Relaxed structures: CuGaOTe

In CuGaOTe, every Te atom was replaced by S or Se. Each began in the structure of CuGaOTe, and the atoms and the lattice relaxed within its symmetry.

CuGaOSe (P3m1), held on the lattice of CuGaOTe, relaxed in PBEsol (VASP):
{"group": "P3m1", "cell": {"a": 3.56, "c": 6.61}, "sites": [["Cu", "1a", 0, 0, 0.5438], ["Ga", "1c", "2/3", "1/3", 0.9638], ["O", "1a", 0, 0, 0.884], ["Se", "1c", "2/3", "1/3", 0.369]]}
